Relaxed structures: TiN

In TiN, one N atom in 16 was replaced by C or S. All runs used one cell of 32 atoms, in which the atoms and the lattice relaxed.

S substituting for N in TiN (Fm-3m), 1 in 16, relaxed in PBEsol (VASP):
{"group": "Im-3m", "cell": {"a": 8.516}, "sites": [["N", "6b", 0, 0, 0.5], ["N", "24h", 0, 0.2504, 0.2504], ["S", "2a", 0, 0, 0], ["Ti", "8c", 0.25, 0.25, 0.25], ["Ti", "12d", 0, 0.25, 0.5], ["Ti", "12e", 0, 0, 0.2716]]}
